Orthorhombic TaW2Al6 from first principles

The starting structure is that of WAl2 (P6_422), with 1/3 of the W replaced by Ta in one ordered arrangement.

Structure relaxed by r2SCAN in the program VASP. Also run on that structure: the hybrid HSE06 (VASP). Relaxed separately: the machine-learned potential PET-MAD-S 1.6 and LDA (GPAW).

Computing times, on virtual CPUs of a shared Intel Xeon server
Method | k-points | One run
r2SCAN (VASP) | 7×7×5 | not given
LDA (GPAW) | 7×7×5 | 2.2 min on 2 CPUs
OFR2 (VASP) | 7×7×5 | not given
r2SCAN+rVV10 (VASP) | 7×7×5 | not given
HSE06 (VASP) | 8×8×6 | not given
PET-MAD-S 1.6 | n/a | under 1 s on 1 CPU
One run is the wall time to compute the 9-atom cell from scratch, at fixed geometry with those k-points, plus any analysis of its bands, orbitals and charges, which differs between methods. HSE06 (VASP) takes its exact exchange from every second k-point along each axis.

A machine-learned potential finds that this structure, once disturbed, distorts and gains at least 40 meV per atom. Optical values are for the mean permittivity over polarisations, from direct transitions, broadened by 0.1 eV or more, and lack excitons, local fields and phonons. They have a k-mesh of their own (12×12×8), which can leave them a few per cent off. Free electrons have Gaussian fillings of 0.2 eV here, and an assumed damping of 0.1 eV. In tests on known metals, the reflectance of orange or red light was typically 5 points off, but up to 30 in coloured ones such as copper and gold. In tests on known crystals, the index and extinction at 193 nm were typically 0.1 off, and at times 0.6. HSE06 tends to make a metal's bands too wide and its moments too large, so a GGA is often nearer to measurement. The density of states is a broadened average over interpolated bands, and can be 20% or more from the value at the Fermi level itself.

Formation energy (eV/atom): r2SCAN gives −0.049, PET-MAD-S 1.6 gives −0.073, LDA gives −0.032
Volume per atom (Å³): r2SCAN gives 15.63, PET-MAD-S 1.6 gives 15.55, LDA gives 15.22
Reflectance at 589 nm (%): r2SCAN gives 49.1, LDA gives 47.5
Refractive index at 589 nm: r2SCAN gives 2.69, LDA gives 2.48
Extinction coefficient at 193 nm: r2SCAN gives 3.21, LDA gives 3.27
Density of states at E_F (states/eV per atom): r2SCAN gives 0.66, HSE06 gives 0.46, LDA gives 0.72

It has no band gap in r2SCAN, and the states at the Fermi level are mainly W d and Ta d. It has none in HSE06 either. The force field EAM disagrees on the volume per atom, giving 16.80 Å³.

At 0 K, PET-MAD-S 1.6 finds it unstable, with imaginary vibration at the zone centre (down to 93i cm⁻¹).

The crystal is orthorhombic, C222 (No. 21), with a = 4.902 Å, b = 8.446 Å, c = 6.795 Å. Its sites are Al 8l (0.251, 0.088, 0.340), 4g (0, 0.167, 0); Ta 2b (0, 1/2, 0); W 4k (1/4, 1/4, 0.675).